Relaxed structures: Ba2PbO4

In Ba2PbO4, a fraction x of the Pb atoms was replaced by Sn. Every composition used one cell of 14 atoms with 2 of these sites, and the atoms and the lattice relaxed.

Ba2PbO4 (Pbam), relaxed in PBE (VASP):
{"group": "Pbam", "cell": {"a": 6.559, "b": 10.75, "c": 3.651}, "sites": [["Ba", "4h", 0.07, 0.3215, 0.5], ["O", "4g", 0.1279, 0.8146, 0], ["O", "4h", 0.2132, 0.0517, 0.5], ["Pb", "2a", 0, 0, 0]]}
